Relaxed structures: Zr4CrN5

In Zr4CrN5, every Cr atom was replaced by Al, Mo or W. Each began in the structure of Zr4CrN5, and the atoms and the lattice relaxed within its symmetry.

Zr4AlN5 (R-3m), relaxed in PBEsol (VASP):
{"group": "R-3m", "cell": {"a": 3.157, "c": 38.953}, "sites": [["Al", "3b", 0, 0, 0.5], ["N", "3a", 0, 0, 0], ["N", "6c", 0, 0, 0.195], ["N", "6c", 0, 0, 0.4022], ["Zr", "6c", 0, 0, 0.1015], ["Zr", "6c", 0, 0, 0.2984]]}

Zr4MoN5 (R-3m), relaxed in r2SCAN (VASP):
{"group": "R-3m", "cell": {"a": 3.23, "c": 38.728}, "sites": [["Mo", "3b", 0, 0, 0.5], ["N", "3a", 0, 0, 0], ["N", "6c", 0, 0, 0.1981], ["N", "6c", 0, 0, 0.4026], ["Zr", "6c", 0, 0, 0.1034], ["Zr", "6c", 0, 0, 0.2995]]}

Zr4WN5 (R-3m), unstable to distortion according to a learned potential, relaxed in PBEsol (VASP):
{"group": "R-3m", "cell": {"a": 3.193, "c": 38.697}, "sites": [["N", "3a", 0, 0, 0], ["N", "6c", 0, 0, 0.1968], ["N", "6c", 0, 0, 0.4023], ["W", "3b", 0, 0, 0.5], ["Zr", "6c", 0, 0, 0.1024], ["Zr", "6c", 0, 0, 0.2992]]}

Zr4AlN5 (R-3m), held on the lattice of Zr4CrN5, relaxed in r2SCAN (VASP):
{"group": "R-3m", "cell": {"a": 3.203, "c": 38.585}, "sites": [["Al", "3b", 0, 0, 0.5], ["N", "3a", 0, 0, 0], ["N", "6c", 0, 0, 0.1949], ["N", "6c", 0, 0, 0.4023], ["Zr", "6c", 0, 0, 0.1015], ["Zr", "6c", 0, 0, 0.2983]]}

Zr4AlN5 (R-3m), held on the lattice of Zr4CrN5, relaxed in PBEsol (VASP):
{"group": "R-3m", "cell": {"a": 3.186, "c": 37.827}, "sites": [["Al", "3b", 0, 0, 0.5], ["N", "3a", 0, 0, 0], ["N", "6c", 0, 0, 0.195], ["N", "6c", 0, 0, 0.4022], ["Zr", "6c", 0, 0, 0.1015], ["Zr", "6c", 0, 0, 0.2985]]}
